Relaxed structures: Ta3Ni2Si

Hydrostatic pressure was applied to Ta3Ni2Si. The atoms and the lattice relaxed at each pressure.

Ta3Ni2Si (Fd-3m), at 2.5 GPa, relaxed in PBEsol (VASP):
{"group": "Fd-3m", "origin": 2, "cell": {"a": 11.027}, "sites": [["Ni", "32e", 0.0425, 0.0425, 0.7075], ["Si", "16d", 0, 0, 0.5], ["Ta", "48f", 0.0761, 0.375, 0.375]]}

Ta3Ni2Si (Fd-3m), at 5 GPa, relaxed in PBEsol (VASP):
{"group": "Fd-3m", "origin": 2, "cell": {"a": 10.989}, "sites": [["Ni", "32e", 0.0426, 0.0426, 0.7074], ["Si", "16d", 0, 0, 0.5], ["Ta", "48f", 0.0757, 0.375, 0.375]]}

Ta3Ni2Si (Fd-3m), at 7.5 GPa, relaxed in PBEsol (VASP):
{"group": "Fd-3m", "origin": 2, "cell": {"a": 10.952}, "sites": [["Ni", "32e", 0.0427, 0.0427, 0.7073], ["Si", "16d", 0, 0, 0.5], ["Ta", "48f", 0.0754, 0.375, 0.375]]}

Ta3Ni2Si (Fd-3m), at 10 GPa, relaxed in PBEsol (VASP):
{"group": "Fd-3m", "origin": 2, "cell": {"a": 10.918}, "sites": [["Ni", "32e", 0.0427, 0.0427, 0.7073], ["Si", "16d", 0, 0, 0.5], ["Ta", "48f", 0.075, 0.375, 0.375]]}
